Relaxed structures: Rb2SnCl6

In Rb2SnCl6, every Sn atom was replaced by Ti, Zr or Pb. Each began in the structure of Rb2SnCl6, and the atoms and the lattice relaxed within its symmetry.

Rb2SnCl6 (Fm-3m), relaxed in PBEsol+D3(BJ) (GPAW):
{"group": "Fm-3m", "cell": {"a": 9.83}, "sites": [["Cl", "24e", 0, 0, 0.2476], ["Rb", "8c", 0.25, 0.25, 0.25], ["Sn", "4a", 0, 0, 0]]}

Rb2SnCl6 (Fm-3m), relaxed in BLYP (SIESTA):
{"group": "Fm-3m", "cell": {"a": 10.647}, "sites": [["Cl", "24e", 0, 0, 0.2385], ["Rb", "8c", 0.25, 0.25, 0.25], ["Sn", "4a", 0, 0, 0]]}

Rb2TiCl6 (Fm-3m), relaxed in SCAN (VASP):
{"group": "Fm-3m", "cell": {"a": 9.941}, "sites": [["Cl", "24e", 0, 0, 0.236], ["Rb", "8c", 0.25, 0.25, 0.25], ["Ti", "4a", 0, 0, 0]]}

Rb2TiCl6 (Fm-3m), relaxed in BLYP (SIESTA):
{"group": "Fm-3m", "cell": {"a": 10.419}, "sites": [["Cl", "24e", 0, 0, 0.2298], ["Rb", "8c", 0.25, 0.25, 0.25], ["Ti", "4a", 0, 0, 0]]}

Rb2ZrCl6 (Fm-3m), relaxed in SCAN (VASP):
{"group": "Fm-3m", "cell": {"a": 10.146}, "sites": [["Cl", "24e", 0, 0, 0.2432], ["Rb", "8c", 0.25, 0.25, 0.25], ["Zr", "4a", 0, 0, 0]]}

Rb2ZrCl6 (Fm-3m), relaxed in BLYP (SIESTA):
{"group": "Fm-3m", "cell": {"a": 10.633}, "sites": [["Cl", "24e", 0, 0, 0.2362], ["Rb", "8c", 0.25, 0.25, 0.25], ["Zr", "4a", 0, 0, 0]]}

Rb2PbCl6 (Fm-3m), relaxed in PBEsol+D3(BJ) (GPAW):
{"group": "Fm-3m", "cell": {"a": 9.934}, "sites": [["Cl", "24e", 0, 0, 0.2536], ["Pb", "4a", 0, 0, 0], ["Rb", "8c", 0.25, 0.25, 0.25]]}

Rb2PbCl6 (Fm-3m), relaxed in SCAN (VASP):
{"group": "Fm-3m", "cell": {"a": 10.204}, "sites": [["Cl", "24e", 0, 0, 0.249], ["Pb", "4a", 0, 0, 0], ["Rb", "8c", 0.25, 0.25, 0.25]]}

Rb2PbCl6 (Fm-3m), relaxed in BLYP (SIESTA):
{"group": "Fm-3m", "cell": {"a": 10.775}, "sites": [["Cl", "24e", 0, 0, 0.2458], ["Pb", "4a", 0, 0, 0], ["Rb", "8c", 0.25, 0.25, 0.25]]}
